Relaxed structures: Al3As2Sb

One point defect at a time was put into Al3As2Sb: Sb-on-As antisite; Sb vacancy. The perfect cell has 30 atoms. Its lattice was held, and the atoms relaxed.

A neutral Sb-on-As antisite in Al3As2Sb (Imm2), 30-atom cell, relaxed in PBEsol (VASP):
30
Lattice="6.1957 -2.9173 6.2004 6.1957 2.9173 -6.2004 0 5.8345 8.2672" pbc="T T T"
Al 4.116 2.753 -2.065
Al 8.359 2.845 -2.095
Sb 6.205 4.371 -2.067
As 8.288 1.451 -0.053
Al 6.197 0.145 0.029
As 4.119 1.445 0.032
Al 6.177 6 -0.006
Al 8.385 2.909 1.928
Sb 6.186 4.37 2.037
Al 4.012 2.851 2.068
Al 6.061 0.069 4.132
As 4.06 1.475 4.131
Sb 8.273 1.469 4.132
Al 6.222 5.968 4.11
As 4.127 7.256 4.122
As 8.289 7.303 4.114
Sb 6.196 -1.484 6.231
Al 4.033 2.862 6.189
As 2.089 4.368 6.221
Sb 6.191 4.4 6.21
As 10.315 4.43 6.214
Al 8.384 2.926 6.327
As 4.123 1.487 8.237
Al 6.198 0.16 8.27
As 8.287 1.469 8.32
Al 2.185 5.762 8.262
Al 10.223 5.767 8.295
Al 4 2.836 10.314
Sb 6.19 4.318 10.325
Al 8.383 2.83 10.378

A neutral Sb vacancy in Al3As2Sb (Imm2), 30-atom cell, spin-polarized, relaxed in PBEsol (VASP):
29
Lattice="6.1957 -2.9173 6.2004 6.1957 2.9173 -6.2004 0 5.8345 8.2672" pbc="T T T"
Sb 6.196 4.427 -2.424
Al 4.039 2.876 -2.087
Al 8.353 2.876 -2.087
Al 6.196 5.939 -0.188
As 4.058 1.474 0.002
As 8.334 1.474 0.002
Al 6.196 0.134 0.161
Sb 6.196 4.359 1.975
Al 4.016 2.833 2.101
Al 8.375 2.833 2.101
Al 6.196 5.934 4.131
As 4.112 7.282 4.12
As 8.279 7.282 4.12
As 4.129 1.443 4.194
As 8.263 1.443 4.194
Al 6.196 0.107 4.803
Al 3.973 2.856 6.232
Al 8.418 2.856 6.232
As 2.044 4.41 6.171
As 10.347 4.41 6.171
Sb 6.196 4.36 6.292
Al 6.196 0.102 7.624
As 4.138 1.431 8.254
As 8.253 1.431 8.254
Al 2.133 5.739 8.258
Al 10.259 5.739 8.258
Al 4.091 2.874 10.301
Al 8.301 2.874 10.301
Sb 6.196 4.485 10.673
